Cubic Ba2Sr6Au from first principles

The starting structure is a calculated one from the Alexandria database (agm005780095).

Method
We optimised the atoms and lattice with plane-wave r2SCAN in our DFT code, keeping the symmetry. We then ran the hybrid HSE06 (our DFT code) on the result. For comparison we relaxed it with PBEsol (our DFT code) and the machine-learned potential PET-OMat-S.

Computing times, on virtual CPUs of a shared AMD EPYC server
Method | k-points | One run
r2SCAN (our DFT code) | 5×5×5 | 52 s on 1 CPU
r2SCAN (VASP) | 5×5×5 | not given
PBEsol (our DFT code) | 5×5×5 | 24 s on 1 CPU
OFR2 (VASP) | 5×5×5 | not given
r2SCAN+SOC (our DFT code) | 5×5×5 | 51 s on 2 CPUs
HSE06 (our DFT code) | 5×5×5 | 50 s on 8 CPUs
HSE03 (our DFT code) | 5×5×5 | 44 s on 8 CPUs
PET-OMat-S | n/a | under 1 s on 1 CPU
One run is the wall time to compute the 9-atom cell from scratch, at fixed geometry with those k-points, plus any analysis of its bands, orbitals and charges, which differs between methods.

HSE06 tends to make a metal's bands too wide and its moments too large, so a GGA is often nearer to measurement. The density of states is a broadened average over interpolated bands, and can be 20% or more from the value at the Fermi level itself.

Structure
The crystal is cubic (Fm-3m). Its primitive cell in fractional coordinates:
a, b, c = 8.812, 8.812, 8.812 Å; α, β, γ = 60°, 60°, 60°
Sr 0.7514 0.2486 0.2486
Sr 0.2486 0.7514 0.7514
Sr 0.2486 0.7514 0.2486
Sr 0.7514 0.2486 0.7514
Sr 0.2486 0.2486 0.7514
Sr 0.7514 0.7514 0.2486
Ba 0.25 0.25 0.25
Ba 0.75 0.75 0.75
Au 0 0 0

Properties
Property | r2SCAN | HSE06 | PBEsol | PET-OMat-S
Formation energy (eV/atom) | −0.205 | n/a | −0.180 | −0.189
Volume per atom (Å³) | 53.77 | n/a | 50.15 | 53.22
Bulk modulus (GPa) | n/a | n/a | 14 | 12
Density of states at E_F (states/eV per atom) | 1.22 | 1.06 | 1.22 | n/a
Shear modulus (GPa) | n/a | n/a | 6 | 6
Debye temperature from elasticity (K) | n/a | n/a | 116 | 115

It has no band gap in r2SCAN. It has none in HSE06 or HSE03 either. With 6×6×6 k-points in place of 5×5×5, r2SCAN gives a density of states at E_F of 1.09 states/eV per atom. Local-orbital PBEsol in the program SIESTA disagrees on the volume per atom, giving 46.21 Å³.

Stability
At 0 K, PBEsol finds no imaginary vibration at the zone centre, though local-orbital PBEsol in the program SIESTA finds a vibration that is very soft or unstable.